Crystal record: PtNiSi (F-43m)

The starting structure is that of NiSi2 (Fm-3m), with 1/2 of the Si replaced by Pt in one ordered arrangement.

We optimised the atoms and lattice with plane-wave LDA in Quantum ESPRESSO, keeping the symmetry. For comparison we relaxed it with the machine-learned potential PET-OMat-S, r2SCAN (VASP) and PBE (GPAW).

Computing times, on virtual CPUs of a shared Intel Xeon (Granite Rapids) server
Method | k-points | One run
LDA (Quantum ESPRESSO) | 12×12×12 | 92 s on 1 CPU
PBE (GPAW) | 12×12×12 | not given
r2SCAN (VASP) | 12×12×12 | not given
PET-OMat-S | n/a | under 1 s on 1 CPU
One run is the wall time to compute the 3-atom cell from scratch, at fixed geometry with those k-points, plus any analysis of its bands, orbitals and charges, which differs between methods.

A machine-learned potential finds that this structure, once disturbed, distorts and gains at least 229 meV per atom. The density of states is a broadened average over interpolated bands, and can be 20% or more from the value at the Fermi level itself. The properties listed below are for a state with no moment on Ni. The Fermi velocity is from interpolated bands, which at times puts it 10 to 20% too low.

The crystal is cubic (F-43m). Its primitive cell in POSCAR format:
PtNiSi
1.0
0 2.7516 2.7516
2.7516 0 2.7516
2.7516 2.7516 0
Si Ni Pt
1 1 1
Direct
0.75 0.75 0.75
0 0 0
0.25 0.25 0.25

At 0 K, LDA in our DFT code finds it unstable against strain.

Formation energy (eV/atom): LDA gives −0.216, PET-OMat-S gives −0.177
Volume per atom (Å³): LDA gives 13.89, PET-OMat-S gives 14.74, r2SCAN gives 14.37, PBE gives 14.78
Density of states at E_F (states/eV per atom): LDA gives 0.57, r2SCAN gives 0.56, PBE gives 0.62
Highest phonon at Γ (cm⁻¹): PET-OMat-S gives 263
Mean Fermi velocity (10⁵ m/s): LDA gives 7.1, r2SCAN gives 7.2, PBE gives 6.7

It has no band gap in LDA, and the states at the Fermi level are mainly Ni d and Pt d.

A sample of this composition has been made, with a cell that fits P-62m (Ackerbauer, 2009).